Relaxed structures: MgScB4

In MgScB4, every Sc atom was replaced by Ti or Hf. Each began in the structure of MgScB4, and the atoms and the lattice relaxed within its symmetry.

MgTiB4 (Pmmm), held on the lattice of MgScB4, relaxed in PBEsol (VASP):
{"group": "Pmmm", "cell": {"a": 3.108, "b": 3.5, "c": 5.319}, "sites": [["B", "2r", 0, 0.5, 0.3353], ["B", "2t", 0.5, 0.5, 0.1716], ["Mg", "1a", 0, 0, 0], ["Ti", "1d", 0.5, 0, 0.5]]}
